Computed properties of Sr3Ca3GeO8 (C2/m)

This crystal was built from Ca6GeO8 (Fm-3m) by replacing 50% of the Ca by Sr in an ordered pattern.

Structure relaxed by r2SCAN in a DFT program. Also run on that structure: the hybrid HSE06. Relaxed separately: PBEsol.

Computing times, on virtual CPUs of a shared Intel Xeon server
Method | k-points | One run
r2SCAN | 5×5×5 | 2.8 min on 1 CPU
PBEsol | 5×5×5 | 2.8 min on 1 CPU
r2SCAN+D3(BJ)-ATM | 5×5×5 | 84 s on 1 CPU
HSE06 | 3×3×3 | 74 s on 1 CPU
DD-r2SCANH | 3×3×3 | 79 s on 2 CPUs
One run is the wall time to compute the 15-atom cell from scratch, at fixed geometry with those k-points, plus any analysis of its bands, orbitals and charges, which differs between methods. One run of DD-r2SCANH leaves out the run for its permittivity.

data_Sr3Ca3GeO8
_symmetry_space_group_name_H-M 'C2/m'
_symmetry_Int_Tables_number 12
_cell_length_a 9.702
_cell_length_b 9.721
_cell_length_c 6.813
_cell_angle_alpha 90
_cell_angle_beta 134.21
_cell_angle_gamma 90
loop_
_atom_site_label
_atom_site_fract_x
_atom_site_fract_y
_atom_site_fract_z
O1 0 0.2442 0.5
O2 0.204 0 0.4164
O3 0 0.2035 0
O4 0.8044 0 0.009
Sr1 0.25 0.25 0
Sr2 0 0.5 0.5
Ca1 0 0 0.5
Ca2 0.25 0.25 0.5
Ge1 0 0 0

At 0 K, r2SCAN finds no imaginary vibration at the zone centre. Its r2SCAN energy of mixing from Ca6GeO8 and Sr6GeO8 in the Fm-3m structure is +33 meV/atom.

Property | r2SCAN | HSE06 | PBEsol
Band gap (eV) | 2.42 | 3.55 | 1.99
Formation energy (eV/atom) | −2.809 | n/a | −2.670
Volume per atom (Å³) | 15.35 | n/a | 15.13
Mean static permittivity | 15.8 | n/a | 17.2
Bulk modulus (GPa) | n/a | n/a | 103
Harmonic-mean electron mass (m_e) | 0.408 | n/a | 0.393

In r2SCAN the gap is indirect; the valence edge is mainly O p. The hybrid DD-r2SCANH in a DFT program disagrees on the band gap, giving 4.88 eV.